Relaxed structures: SnSb2Te4

Sheets with different numbers of (0001) layers were taken from layered SnSb2Te4, stacked as in the bulk. Each sheet stands free in vacuum, and its atoms and in-plane lattice relaxed.

SnSb2Te4 (R-3m), relaxed in rev-vdW-DF2 (VASP):
{"group": "R-3m", "cell": {"a": 4.365, "c": 41.548}, "sites": [["Sb", "6c", 0, 0, 0.4266], ["Sn", "3a", 0, 0, 0], ["Te", "6c", 0, 0, 0.1337], ["Te", "6c", 0, 0, 0.2876]]}
